Mg2NBr (R-3m)

Mg2NBr was built from Ca2NBr (R-3m) by replacing Ca by Mg.

We optimised the atoms and lattice with plane-wave r2SCAN in VASP, keeping the symmetry. We then ran the hybrid HSE06 (VASP) on the result.

Computing times, on virtual CPUs of a shared AMD EPYC server
Method | k-points | One run
r2SCAN (VASP) | 10×10×10 | not given
GLLB-SC (GPAW) | 10×10×10 | 6.6 min on 2 CPUs
TASK (GPAW) | 10×10×10 | 13 min on 2 CPUs
sX-LDA (VASP) | 5×5×5 | not given
HSE06 (VASP) | 5×5×5 | not given
RPA@r2SCAN (VASP) | n/a | not given
HSE06+BSE (VASP) | 10×10×10 | not given
One run is the wall time to compute the 4-atom cell from scratch, at fixed geometry with those k-points, plus any analysis of its bands, orbitals and charges, which differs between methods. The time of a method with +BSE in its name includes its semilocal bands and screening, but not the run whose gap it borrows. The RPA's time for a cell covers about twenty starts of its program, on the primitive cell and several k-meshes, which count as one run.

The formation energy's elemental references include the Br2 molecule. For the thermal conductivity, force constants were fitted to randomly displaced supercells, with k-meshes of their own, for the phonons' Boltzmann equation with three-phonon, four-phonon and isotope scattering. The crystal is perfect, ordered and at its 0 K volume, and conduction and scattering by electrons are left out. With r2SCAN or PBEsol, half of about 90 measured crystals came within a fifth and nine in ten within a factor of 2, not counting the softest and most anharmonic, for which no value is given. Where no program gave Born charges under r2SCAN, PBEsol's were used, which in eleven tests changed a value by up to 4%. Where vibrations are sensitive to thermal motion, as here, PBEsol has typically come out a sixth too low. A learned potential lacks long-range dipole forces, and is typically 10 to 25% from DFT.

The crystal is trigonal (R-3m). Its primitive cell in JSON:
{"lattice_angstrom": [[-3.3626, 0.0, 0.0], [1.6813, -2.9121, 0.0], [1.6813, 0.9707, 6.1964]], "species": ["N", "Mg", "Mg", "Br"], "fractional": [[0.0, 0.0, 0.0], [0.5603, 0.2801, 0.8404], [0.4397, 0.7199, 0.1596], [0.0, 0.5, 0.5]]}

At 0 K, r2SCAN finds no imaginary vibration at the zone centre. The RPA's numerical error is about 5 meV per atom in a crystal with a clear gap and 15 in one without, or at times three times that, so it doesn't resolve smaller differences. In RPA@r2SCAN (VASP), at the r2SCAN geometry, this crystal's formation energy from the elements is −1.231 eV/atom.

Method | Band gap (eV) | Formation energy (eV/atom) | Volume per atom (Å³) | Mean lattice thermal conductivity at 300 K (W/(m K))
r2SCAN | 2.83 | −1.219 | 15.17 | 6.42
HSE06 | 3.31 | n/a | n/a | n/a

In r2SCAN the gap is direct; the valence edge is mainly N p; the conduction edge is mainly Mg s and N s. GLLB-SC in the program GPAW disagrees on the band gap, giving 4.43 eV. The machine-learned potential PET-OMat-S+D3(BJ) disagrees on the mean lattice thermal conductivity at 300 K, giving 8.15 W/(m K). Excitons were added by the Bethe-Salpeter equation (HSE06+BSE, in VASP), on r2SCAN bands moved rigidly to the gap of HSE06. The equation's k-mesh and limited bands can put its refractive index 5% off, or 10% near the absorption edge. HSE06's gap is often 1 to 3 eV too narrow in a wide-gap crystal, and about 1 eV in a thin film, which puts the excitons too low by as much, and an index up to 15% too high. In HSE06+BSE, the mean refractive index at 589 nm is 2.40.